Relaxed structures: MnB2

One point defect at a time was put into MnB2: B vacancy; B interstitial. The perfect cell has 24 atoms. Its lattice was held, and the atoms relaxed.

A neutral B interstitial in MnB2 (P6/mmm), 24-atom cell, spin-polarized, relaxed in PBE (VASP):
{"group": "Amm2", "cell": {"a": 5.898, "b": 5.998, "c": 10.389}, "sites": [["B", "2b", 0.5, 0, 0.7906], ["B", "4c", 0.2305, 0, 0.8419], ["B", "4c", 0.2332, 0, 0.1642], ["B", "4c", 0.2415, 0, 0.3322], ["B", "4c", 0.2693, 0, 0.6751], ["B", "8f", 0.2403, 0.2427, 0.4194], ["B", "8f", 0.2458, 0.2469, 0.5843], ["Mn", "2a", 0, 0, 0.0082], ["Mn", "2a", 0, 0, 0.5106], ["Mn", "2b", 0.5, 0, 0.4864], ["Mn", "2b", 0.5, 0, 0.9904], ["Mn", "4d", 0, 0.2441, 0.7571], ["Mn", "4e", 0.5, 0.2015, 0.223]]}
